Relaxed structures: AlB3N4

Hydrostatic pressure was applied to AlB3N4. The atoms and the lattice relaxed at each pressure.

AlB3N4 (C2/m), unstable to distortion according to a learned potential, relaxed in r2SCAN+D3(BJ) (VASP):
{"group": "C2/m", "cell": {"a": 27.031, "b": 2.613, "c": 4.455, "beta": 95.4}, "sites": [["Al", "4i", 0.1931, 0.5, 0.3227], ["B", "4i", 0.0614, 0.5, 0.5381], ["B", "4i", 0.0622, 0, 0.0388], ["B", "4i", 0.196, 0, 0.8458], ["N", "4i", 0.0616, 0.5, 0.2048], ["N", "4i", 0.0618, 0, 0.7042], ["N", "4i", 0.1709, 0, 0.1042], ["N", "4i", 0.2109, 0.5, 0.7134]]}

AlB3N4 (C2/m), at 2 GPa, relaxed in r2SCAN+D3(BJ) (VASP):
{"group": "C2/m", "cell": {"a": 25.432, "b": 2.598, "c": 4.448, "beta": 93.67}, "sites": [["Al", "4i", 0.2001, 0.5, 0.6581], ["B", "4i", 0.061, 0.5, 0.3605], ["B", "4i", 0.0616, 0, 0.859], ["B", "4i", 0.1947, 0, 0.1216], ["N", "4i", 0.0603, 0.5, 0.6929], ["N", "4i", 0.0622, 0, 0.1943], ["N", "4i", 0.1706, 0, 0.8354], ["N", "4i", 0.2126, 0.5, 0.2692]]}

AlB3N4 (C2/m), at 2 GPa, relaxed in PBE+D3(BJ) (VASP):
{"group": "C2/m", "cell": {"a": 25.4, "b": 2.601, "c": 4.457, "beta": 93.7}, "sites": [["Al", "4i", 0.2018, 0.5, 0.6636], ["B", "4i", 0.0614, 0.5, 0.3594], ["B", "4i", 0.062, 0, 0.8581], ["B", "4i", 0.1948, 0, 0.1233], ["N", "4i", 0.0607, 0.5, 0.6919], ["N", "4i", 0.0625, 0, 0.1933], ["N", "4i", 0.1705, 0, 0.837], ["N", "4i", 0.2132, 0.5, 0.2707]]}

AlB3N4 (C2/m), at 4 GPa, relaxed in r2SCAN+D3(BJ) (VASP):
{"group": "C2/m", "cell": {"a": 24.743, "b": 2.588, "c": 4.438, "beta": 91.88}, "sites": [["Al", "4i", 0.2022, 0.5, 0.3067], ["B", "4i", 0.0621, 0.5, 0.5202], ["B", "4i", 0.0624, 0, 0.0224], ["B", "4i", 0.1936, 0, 0.8439], ["N", "4i", 0.0606, 0.5, 0.1875], ["N", "4i", 0.0635, 0, 0.687], ["N", "4i", 0.17, 0, 0.119], ["N", "4i", 0.2128, 0.5, 0.7061]]}

AlB3N4 (C2/m), at 4 GPa, relaxed in PBE+D3(BJ) (VASP):
{"group": "C2/m", "cell": {"a": 24.702, "b": 2.593, "c": 4.446, "beta": 92.25}, "sites": [["Al", "4i", 0.2023, 0.5, 0.3043], ["B", "4i", 0.0618, 0.5, 0.5216], ["B", "4i", 0.0623, 0, 0.0237], ["B", "4i", 0.1936, 0, 0.8423], ["N", "4i", 0.0606, 0.5, 0.1888], ["N", "4i", 0.0632, 0, 0.6883], ["N", "4i", 0.1692, 0, 0.1155], ["N", "4i", 0.2129, 0.5, 0.7059]]}

AlB3N4 (C2/m), at 6 GPa, relaxed in r2SCAN+D3(BJ) (VASP):
{"group": "C2/m", "cell": {"a": 24.15, "b": 2.581, "c": 4.43, "beta": 91.37}, "sites": [["Al", "4i", 0.2032, 0.5, 0.3047], ["B", "4i", 0.0621, 0.5, 0.519], ["B", "4i", 0.0624, 0, 0.0216], ["B", "4i", 0.1924, 0, 0.8444], ["N", "4i", 0.0602, 0.5, 0.1866], ["N", "4i", 0.0639, 0, 0.6859], ["N", "4i", 0.169, 0, 0.1223], ["N", "4i", 0.2126, 0.5, 0.7056]]}

AlB3N4 (C2/m), at 6 GPa, relaxed in PBE+D3(BJ) (VASP):
{"group": "C2/m", "cell": {"a": 24.091, "b": 2.586, "c": 4.437, "beta": 91.87}, "sites": [["Al", "4i", 0.2028, 0.5, 0.3024], ["B", "4i", 0.0619, 0.5, 0.5197], ["B", "4i", 0.0622, 0, 0.0221], ["B", "4i", 0.1923, 0, 0.8418], ["N", "4i", 0.06, 0.5, 0.1871], ["N", "4i", 0.0636, 0, 0.6865], ["N", "4i", 0.168, 0, 0.1176], ["N", "4i", 0.2125, 0.5, 0.7051]]}
